Crystal record: Ba3Ga4Ge2 (C2/m)

This crystal was modelled from Ba3Ga4Si2 (C2/m) by replacing Si by Ge.

Method
r2SCAN: meta-GGA DFT (VASP), gave the structure
PBEsol: plane-wave DFT (GPAW), relaxed for itself
SevenNet-l3i5: machine-learned potential, relaxed for itself

Computing times, on virtual CPUs of a shared Intel Xeon server
Method | k-points | One run
r2SCAN (VASP) | 7×7×3 | not given
r2SCAN (GPAW) | 7×7×3 | 4.7 min on 8 CPUs
PBEsol (GPAW) | 7×7×3 | 4.4 min on 2 CPUs
SevenNet-l3i5 | n/a | under 1 s on 1 CPU
One run is the wall time to compute the 9-atom cell from scratch, at fixed geometry with those k-points, plus any analysis of its bands, orbitals and charges, which differs between methods.

The density of states is a broadened average over interpolated bands, and can be 20% or more from the value at the Fermi level itself.

Structure
The crystal is monoclinic (C2/m). Its primitive cell in extended XYZ format, in Å:
9
Lattice="6.3586 -2.1859 -0.0124 6.3586 2.1859 -0.0124 -0.3193 0 9.1013" pbc="T T T"
Ge 4.717 0 6.579
Ge 7.681 0 2.497
Ga 0.557 0 3.549
Ga 11.841 0 5.527
Ga 3.174 0 8.604
Ga 9.224 0 0.472
Ba 0 0 0
Ba 4.086 0 3.033
Ba 8.312 0 6.043

Stability
At 0 K, SevenNet-l3i5 finds no imaginary vibration in a supercell of 36 atoms.

Properties
Formation energy (eV/atom): r2SCAN gives −0.643, PBEsol gives −0.553, SevenNet-l3i5 gives −0.532
Volume per atom (Å³): r2SCAN gives 28.11, PBEsol gives 27.51, SevenNet-l3i5 gives 29.01
Bulk modulus (GPa): SevenNet-l3i5 gives 36
Density of states at E_F (states/eV per atom): r2SCAN gives 0.39, PBEsol gives 0.46

It has no band gap in r2SCAN, and the states at the Fermi level are mainly Ga p and Ba d.